Crystal record: Zr4Ir4Si3Ge (Pm)

This crystal was built from ZrIrGe (Pnma) by replacing 75% of the Ge by Si in an ordered pattern.

Method
We optimised the atoms and lattice with plane-wave r2SCAN, keeping the symmetry. For comparison we relaxed it with the machine-learned potential SevenNet-0.

Computing times, on virtual CPUs of a shared AMD EPYC server
Method | k-points | One run
r2SCAN | 5×8×4 | 2 min on 1 CPU
r2SCAN+rVV10 | 5×8×4 | 93 s on 1 CPU
SevenNet-0 | n/a | under 1 s on 1 CPU
One run is the wall time to compute the 12-atom cell from scratch, at fixed geometry with those k-points, plus any analysis of its bands, orbitals and charges, which differs between methods.

The density of states is a broadened average over interpolated bands, and can be 20% or more from the value at the Fermi level itself.

Structure
The crystal is monoclinic (Pm). Its primitive cell in fractional coordinates:
a, b, c = 6.58, 3.98, 7.437 Å; α, β, γ = 90°, 90.19°, 90°
Si 0.779 0.25 0.3843
Si 0.2198 0.75 0.6167
Si 0.7223 0.75 0.8816
Ge 0.2728 0.25 0.1186
Zr 0.5175 0.25 0.6827
Zr 0.4845 0.75 0.3158
Zr 0.9795 0.75 0.1846
Zr 0.0166 0.25 0.8168
Ir 0.6569 0.25 0.0664
Ir 0.3541 0.75 0.9237
Ir 0.848 0.75 0.5658
Ir 0.149 0.25 0.4429

Stability
At 0 K, PBEsol in a DFT program finds no imaginary vibration at the zone centre.

Properties
Property | Method and value
Formation energy (eV/atom) | r2SCAN gives −1.147, SevenNet-0 gives −1.052
Volume per atom (Å³) | r2SCAN gives 16.23, SevenNet-0 gives 16.55
Bulk modulus (GPa) | r2SCAN gives 210, SevenNet-0 gives 175
Density of states within 0.4 eV of E_F (states/eV per atom) | r2SCAN gives 0.51
Shear modulus (GPa) | r2SCAN gives 114, SevenNet-0 gives 43
Debye temperature from elasticity (K) | r2SCAN gives 421, SevenNet-0 gives 263

It has no band gap in r2SCAN, and the states at the Fermi level are mainly Zr d and Ir d.